Relaxed structures: Ga2InBi3

In Ga2InBi3, every In atom was replaced by Al or Au. Each began in the structure of Ga2InBi3, and the atoms and the lattice relaxed within its symmetry.

Ga2InBi3 (P-3m1), unstable to distortion according to a learned potential, relaxed in PBEsol (VASP):
{"group": "P-3m1", "cell": {"a": 5.378, "c": 6.268}, "sites": [["Bi", "1b", 0, 0, 0.5], ["Bi", "2d", "1/3", "2/3", 0.1237], ["Ga", "2d", "1/3", "2/3", 0.6224], ["In", "1a", 0, 0, 0]]}
